Co2NiSn2S2 (C2/m)

The starting structure is that of Co3Sn2S2 (R-3m), with 1/3 of the Co replaced by Ni in one ordered arrangement.

Method
Structure relaxed by PBEsol in the program VASP. Relaxed separately: the machine-learned potential MACE-MPA-0.

Computing times, on virtual CPUs of a shared server
Method | k-points | One run
PBEsol (VASP) | 9×9×9 | 3.8 min on 2 CPUs
MACE-MPA-0 | n/a | under 1 s on 1 CPU
One run is the wall time to compute the 7-atom cell from scratch, at fixed geometry with those k-points, plus any analysis of its bands, orbitals and charges, which differs between methods.

The density of states is a broadened average over interpolated bands, and can be 20% or more from the value at the Fermi level itself. The properties listed below are for a state with no moment on Co or Ni. The formation energy's elemental references include the S8 molecule. The k-mesh alone can make changes of about 3% in the density of states, so its trend here is hardly resolved.

Structure
Monoclinic, C2/m (No. 12), with a = 9.163 Å, b = 5.324 Å, c = 5.335 Å, β = 125.2°
S 4i (0.716, 0, 0.277)
Co 4e (1/4, 1/4, 0)
Ni 2c (0, 0, 1/2)
Sn 2d (0, 1/2, 1/2), 2a (0, 0, 0)

Properties
Formation energy (eV/atom): PBEsol gives −0.443, MACE-MPA-0 gives −0.357
Volume per atom (Å³): PBEsol gives 15.18, MACE-MPA-0 gives 15.80
Bulk modulus (GPa): MACE-MPA-0 gives 98
Density of states at E_F (states/eV per atom): PBEsol gives 0.76
Highest phonon at Γ (cm⁻¹): MACE-MPA-0 gives 368

It has no band gap in PBEsol, and the states at the Fermi level are mainly Co d.

Experiment
A sample of this composition has been made, with a cell that fits R-3m (Mangelis et al., 2017).

Stability
At 0 K, local-orbital PBE in the program SIESTA finds no imaginary vibration at the zone centre.